Relaxed structures: WVS2Se2

One point defect at a time was put into WVS2Se2: V vacancy (next to 1 S and 5 Se); Se vacancy (site 2 of 4). The perfect cell has 24 atoms. Its lattice was held, and the atoms relaxed.

WVS2Se2 (P1), relaxed in r2SCAN+D3(BJ):
24
Lattice="0 6.4728 0 1.1519 3.2364 -5.4962 -12.6881 -1.6182 0.1383" pbc="T T T"
Se -6.735 3.237 -5.333
Se -6.735 6.473 -5.333
Se -0.436 4.854 -4.909
Se -0.436 8.091 -4.909
W -2.279 3.236 -4.352
W -2.279 6.472 -4.352
W -8.74 3.236 -3.8
W -8.74 6.473 -3.8
S -10.403 1.618 -3.174
S -10.403 4.855 -3.174
Se -4.247 3.236 -2.782
Se -4.247 6.472 -2.782
S -7.473 1.618 -2.556
S -7.473 4.855 -2.556
Se -1.12 3.236 -2.12
Se -1.12 6.473 -2.12
V -2.88 1.619 -1.523
V -2.88 4.855 -1.523
V -9.311 1.618 -1.064
V -9.311 4.855 -1.064
S -10.893 0 -0.471
S -10.893 3.237 -0.471
S -4.701 1.618 -0.065
S -4.701 4.854 -0.065

WVS2Se2 (P1), relaxed in rVV10:
24
Lattice="0 6.576 0 1.1652 3.288 -5.5815 -12.8231 -1.644 0.1428" pbc="T T T"
Se -6.79 3.288 -5.414
Se -6.79 6.576 -5.414
Se -0.432 4.932 -4.985
Se -0.432 8.22 -4.985
W -2.309 3.288 -4.407
W -2.309 6.576 -4.407
W -8.834 3.288 -3.856
W -8.834 6.576 -3.856
S -10.522 1.644 -3.222
S -10.522 4.932 -3.222
Se -4.318 3.288 -2.824
Se -4.318 6.576 -2.824
S -7.545 1.644 -2.596
S -7.545 4.932 -2.596
Se -1.113 3.288 -2.149
Se -1.113 6.576 -2.149
V -2.912 1.644 -1.56
V -2.912 4.932 -1.56
V -9.41 1.644 -1.084
V -9.41 4.932 -1.084
S -11.011 0 -0.475
S -11.011 3.288 -0.475
S -4.752 1.644 -0.063
S -4.752 4.932 -0.063

A neutral V vacancy (next to 1 S and 5 Se) in WVS2Se2 (P1), 24-atom cell, relaxed in r2SCAN+D3(BJ):
23
Lattice="0 6.4728 0 1.1519 3.2364 -5.4962 -12.6881 -1.6182 0.1383" pbc="T T T"
Se -6.748 3.224 -5.366
Se -6.744 6.46 -5.374
Se -0.501 8.052 -4.848
Se -0.315 4.824 -4.436
W -2.346 3.276 -4.265
W -2.295 6.343 -4.251
W -8.747 3.223 -3.823
W -8.737 6.455 -3.829
S -10.387 1.591 -3.2
S -10.41 4.848 -3.194
Se -4.44 6.063 -2.975
Se -4.412 3.531 -2.927
S -7.472 1.602 -2.583
S -7.505 4.839 -2.564
Se -0.887 3.475 -2.212
Se -1.471 6.746 -1.941
V -2.771 4.824 -1.583
V -9.318 1.607 -1.091
V -9.334 4.842 -1.082
S -10.911 -0.005 -0.489
S -10.91 3.223 -0.491
S -4.335 1.549 -0.268
S -4.635 4.796 -0.019

A neutral V vacancy (next to 1 S and 5 Se) in WVS2Se2 (P1), 24-atom cell, relaxed in rVV10:
23
Lattice="0 6.576 0 1.1652 3.288 -5.5815 -12.8231 -1.644 0.1428" pbc="T T T"
Se -6.8 3.273 -5.453
Se -6.794 6.561 -5.461
Se -0.5 8.19 -4.916
Se -0.314 4.914 -4.537
W -2.384 3.334 -4.335
W -2.332 6.454 -4.314
W -8.838 3.273 -3.885
W -8.827 6.556 -3.892
S -10.503 1.615 -3.255
S -10.526 4.924 -3.249
Se -4.485 6.23 -2.994
Se -4.455 3.547 -2.943
S -7.542 1.627 -2.629
S -7.575 4.915 -2.61
Se -0.927 3.486 -2.22
Se -1.429 6.828 -1.964
V -2.809 4.909 -1.601
V -9.416 1.63 -1.115
V -9.432 4.917 -1.107
S -11.028 -0.008 -0.5
S -11.028 3.271 -0.501
S -4.423 1.584 -0.257
S -4.698 4.882 -0.023

A neutral Se vacancy (site 2 of 4) in WVS2Se2 (P1), 24-atom cell, relaxed in r2SCAN+D3(BJ):
23
Lattice="0 6.4728 0 1.1519 3.2364 -5.4962 -12.6881 -1.6182 0.1383" pbc="T T T"
Se -6.742 3.232 -5.392
Se -6.74 6.48 -5.394
Se -0.443 4.853 -4.836
W -2.323 3.315 -4.178
W -2.323 6.391 -4.177
W -8.748 3.237 -3.856
W -8.748 6.474 -3.859
S -10.411 1.618 -3.227
S -10.415 4.858 -3.232
Se -4.358 3.215 -2.777
Se -4.358 6.491 -2.777
S -7.482 1.619 -2.611
S -7.487 4.857 -2.612
Se -1.091 3.228 -2.008
Se -1.09 6.478 -2.008
V -2.902 4.853 -1.712
V -2.903 1.616 -1.476
V -9.313 1.619 -1.118
V -9.325 4.857 -1.122
S -10.902 0.003 -0.525
S -10.898 3.237 -0.529
S -4.728 1.617 0.012
S -4.274 4.853 0.029

A neutral Se vacancy (site 2 of 4) in WVS2Se2 (P1), 24-atom cell, relaxed in rVV10:
23
Lattice="0 6.576 0 1.1652 3.288 -5.5815 -12.8231 -1.644 0.1428" pbc="T T T"
Se -6.803 3.284 -5.469
Se -6.801 6.583 -5.47
Se -0.426 4.93 -4.917
W -2.344 3.372 -4.245
W -2.344 6.489 -4.244
W -8.847 3.289 -3.906
W -8.848 6.578 -3.911
S -10.536 1.645 -3.271
S -10.539 4.935 -3.277
Se -4.419 3.266 -2.822
Se -4.419 6.595 -2.822
S -7.56 1.645 -2.648
S -7.564 4.934 -2.648
Se -1.083 3.281 -2.044
Se -1.083 6.58 -2.044
V -2.927 4.93 -1.74
V -2.931 1.642 -1.509
V -9.418 1.645 -1.133
V -9.429 4.933 -1.137
S -11.024 0.003 -0.525
S -11.023 3.288 -0.529
S -4.78 1.642 0.003
S -4.316 4.93 0.03
